Trigonal B2CTe from first principles

The starting structure is that of BAs (F-43m), with As replaced by equal parts of C and Te in one ordered arrangement.

How was it computed?
The geometry is from rev-vdW-DF2 (Quantum ESPRESSO, 40 Ry cutoff) under symmetry constraints.

Computing times, on virtual CPUs of a shared server
Method | k-points | One run
rev-vdW-DF2 (Quantum ESPRESSO) | 13×13×13 | 2.1 min on 2 CPUs
rSCAN (GPAW) | 13×13×13 | not given
One run is the wall time to compute the 4-atom cell from scratch, at fixed geometry with those k-points, plus any analysis of its bands, orbitals and charges, which differs between methods.

The density of states is a broadened average over interpolated bands, and can be 20% or more from the value at the Fermi level itself. The formation energy's elemental references include diamond-cubic C.

Where are the atoms?
The crystal is trigonal (R3m). Its primitive cell in extended XYZ format, in Å:
4
Lattice="-3.085 0 0 1.5425 -2.6717 0 1.5425 0.8906 6.1197" pbc="T T T"
B 0 -1.781 4.49
B -1.542 -0.891 0.093
C 0 -1.781 6.065
Te 1.542 -0.891 3.121

What is known of its stability?
In rev-vdW-DF2 it is unstable against its elements.

What does the calculation predict?
Method | Formation energy (eV/atom) | Density of states within 0.4 eV of E_F (states/eV per atom)
rev-vdW-DF2 | 0.751 | 0.21